Relaxed structures: ScRuGe

Films of ScRuGe with (10-10) faces were cut to different thicknesses. Each has the bulk's composition, and bare surfaces. Indices refer to the conventional cell of the ordered crystal (P-62m). The in-plane lattice was held at the bulk's, and all atoms relaxed.

ScRuGe (P-62m), relaxed in LDA (GPAW):
{"group": "P-62m", "cell": {"a": 6.848, "c": 3.403}, "sites": [["Ge", "1a", 0, 0, 0], ["Ge", "2d", "1/3", "2/3", 0.5], ["Ru", "3g", 0, 0.2538, 0.5], ["Sc", "3f", 0, 0.5989, 0]]}

The (10-10) surface of ScRuGe (P-62m), 5.9 Å film, relaxed in LDA (GPAW):
9
Lattice="3.4034 0 0 0 6.8479 0 0 0 17.7575" pbc="T T F"
Sc 0 4.72 6.624
Ge 1.702 0.112 6.715
Ru 1.702 2.527 7.419
Sc 0 0.662 8.879
Ge 0 3.387 8.879
Ru 1.702 5.201 8.879
Ru 1.702 2.527 10.339
Ge 1.702 0.112 11.043
Sc 0 4.72 11.134

The (10-10) surface of ScRuGe (P-62m), 11.9 Å film, relaxed in LDA (GPAW):
18
Lattice="3.4034 0 0 0 6.8479 0 0 0 23.6879" pbc="T T F"
Sc 0 4.691 6.61
Ge 1.702 0.099 6.708
Ru 1.702 2.522 7.455
Sc 0 0.67 8.83
Ru 1.702 5.186 8.839
Ge 0 3.411 8.915
Ru 1.702 2.559 10.421
Ge 1.702 0.014 10.832
Sc 0 4.816 11.255
Sc 0 1.392 12.433
Ge 1.702 3.438 12.856
Ru 1.702 5.983 13.267
Ru 1.702 1.762 14.849
Ge 0 6.835 14.773
Sc 0 4.094 14.858
Ru 1.702 5.946 16.233
Ge 1.702 3.523 16.98
Sc 0 1.267 17.077

The (10-10) surface of ScRuGe (P-62m), 17.8 Å film, relaxed in LDA (GPAW):
27
Lattice="3.4034 0 0 0 6.8479 0 0 0 29.6182" pbc="T T F"
Sc 0 4.684 6.603
Ge 1.702 0.09 6.704
Ru 1.702 2.518 7.45
Sc 0 0.664 8.824
Ru 1.702 5.181 8.84
Ge 0 3.407 8.91
Ru 1.702 2.553 10.411
Ge 1.702 0.01 10.832
Sc 0 4.813 11.252
Sc 0 1.381 12.43
Ge 1.702 3.435 12.833
Ru 1.702 5.991 13.296
Ge 0 0.009 14.809
Ru 1.702 1.751 14.809
Sc 0 4.114 14.809
Ru 1.702 5.991 16.322
Ge 1.702 3.435 16.785
Sc 0 1.381 17.188
Sc 0 4.813 18.367
Ge 1.702 0.01 18.786
Ru 1.702 2.553 19.207
Ge 0 3.407 20.708
Sc 0 0.664 20.795
Ru 1.702 5.181 20.778
Ru 1.702 2.518 22.168
Ge 1.702 0.09 22.915
Sc 0 4.684 23.015
